Computed properties of Pd6Ag7Hg (C2)

This crystal was built from Pd3Ag4 (Immm) by replacing 12.5% of the Ag by Hg in an ordered pattern.

How was it computed?
r2SCAN: meta-GGA DFT (VASP), gave the structure
PBEsol: plane-wave DFT (VASP), relaxed for itself
PET-MAD-S 1.6: machine-learned potential, relaxed for itself

Computing times, on virtual CPUs of a shared AMD EPYC server
Method | k-points | One run
r2SCAN (VASP) | 7×7×7 | 4 min on 16 CPUs
PBEsol (VASP) | 7×7×7 | 2.9 min on 12 CPUs
PET-MAD-S 1.6 | n/a | under 1 s on 1 CPU
One run is the wall time to compute the 14-atom cell from scratch, at fixed geometry with those k-points, plus any analysis of its bands, orbitals and charges, which differs between methods.

The density of states is a broadened average over interpolated bands, and can be 20% or more from the value at the Fermi level itself.

Where are the atoms?
Monoclinic, C2 (No. 5), with a = 4.918 Å, b = 20.003 Å, c = 4.919 Å, β = 107.9°
Pd 2a (0, 0.0002, 0), 2b (0, 0.5005, 1/2), 2b (0, 0.6421, 1/2), 2a (0, 0.1415, 0), 2a (0, 0.8581, 0), 2b (0, 0.3582, 1/2)
Hg 2b (0, 0.7878, 1/2)
Ag 2a (0, 0.2864, 0), 2a (0, 0.7115, 0), 2b (0, 0.2117, 1/2), 2b (0, 0.9310, 1/2), 2a (0, 0.4294, 0), 2a (0, 0.5705, 0), 2b (0, 0.0711, 1/2)

What does the calculation predict?
Formation energy (eV/atom): r2SCAN gives −0.082, PBEsol gives −0.064, PET-MAD-S 1.6 gives −0.061
Volume per atom (Å³): r2SCAN gives 16.44, PBEsol gives 15.87, PET-MAD-S 1.6 gives 16.49
Bulk modulus (GPa): PET-MAD-S 1.6 gives 115
Density of states within 0.4 eV of E_F (states/eV per atom): r2SCAN gives 0.35, PBEsol gives 0.41

It has no band gap in r2SCAN.

What is known of its stability?
At 0 K, PET-MAD-S 1.6 finds no imaginary vibration in a supercell of 56 atoms.